Relaxed structures: Sn2GeSeTe2

In Sn2GeSeTe2, every Ge atom was replaced by Cd or Pb. Each began in the structure of Sn2GeSeTe2, and the atoms and the lattice relaxed within its symmetry.

Sn2CdSeTe2 (P21/m), held on the lattice of Sn2GeSeTe2, relaxed in PBE (VASP):
{"group": "P2_1/m", "cell": {"a": 7.548, "b": 4.358, "c": 10.757, "beta": 90.45}, "sites": [["Cd", "2e", 0.2756, 0.75, 0.5059], ["Se", "2e", 0.4166, 0.25, 0.6515], ["Sn", "2e", 0.0847, 0.25, 0.8235], ["Sn", "2e", 0.4182, 0.25, 0.1808], ["Te", "2e", 0.0834, 0.25, 0.3502], ["Te", "2e", 0.2508, 0.75, 0.0075]]}
